Crystal record: RbNa2TeF (P4/mmm)

This crystal was built from RbK2TeF (P4/mmm) by replacing K by Na.

VASP relaxed the cell in HSE06, with PBE PAW potentials (F, Na_pv, Rb_sv, Te_GW), a 520 eV cutoff, Gaussian smearing of 0.02 eV, 25% exact exchange screened at 0.2 1/Å, and energies, forces and stresses corrected to twice the k-points along each axis by r2SCAN's change. A copy was also relaxed with r2SCAN (VASP) and the machine-learned potential SevenNet-0.

Computing times, on virtual CPUs of a shared Intel Xeon server
Method | k-points | One run
HSE06 (VASP) | 3×3×3 | not given
r2SCAN (VASP) | 5×5×5 | not given
SCAN (GPAW) | 5×5×5 | 82 s on 2 CPUs
HLE17 (VASP) | 5×5×5 | not given
DD-r2SCANH (VASP) | 3×3×3 | not given
SevenNet-0 | n/a | under 1 s on 1 CPU
One run is the wall time to compute the 5-atom cell from scratch, at fixed geometry with those k-points, plus any analysis of its bands, orbitals and charges, which differs between methods. One run of DD-r2SCANH (VASP) leaves out the run for its permittivity. Semilocal runs correct the energies, forces and stresses of HSE06 (VASP) for a coarse k-mesh, and a single run's time leaves them out.

A machine-learned potential finds that this structure, once disturbed, distorts and gains at least 34 meV per atom. Spin-orbit coupling is left out of the properties listed below, though the crystal holds Te. The HSE06 k-mesh is coarse, which can put its gap about 0.05 eV off.

Tetragonal, P4/mmm (No. 123), with a = 4.999 Å, c = 5.244 Å
F 1b (0, 0, 1/2)
Na 2e (0, 1/2, 1/2)
Rb 1a (0, 0, 0)
Te 1c (1/2, 1/2, 0)

Rb has 2 F at 2.62 and 4 Te at 3.53 Å.

Band gap (eV): HSE06 gives 2.25, r2SCAN gives 2.08
Formation energy (eV/atom): HSE06 gives −1.652, r2SCAN gives −1.765, SevenNet-0 gives −1.572
Volume per atom (Å³): HSE06 gives 26.21, r2SCAN gives 25.84, SevenNet-0 gives 26.42
Bulk modulus (GPa): SevenNet-0 gives 25
Harmonic-mean electron mass (m_e): r2SCAN gives 0.274
Harmonic-mean hole mass (m_e): r2SCAN gives 0.72

In HSE06 the gap is indirect. The hybrid DD-r2SCANH in the program VASP disagrees on the band gap, giving 3.21 eV. All-electron WC in the program FLEUR disagrees on the band gap, giving 1.40 eV.

At 0 K, PBEsol in the program VASP finds it unstable, with imaginary vibration at the zone centre (down to 34i cm⁻¹).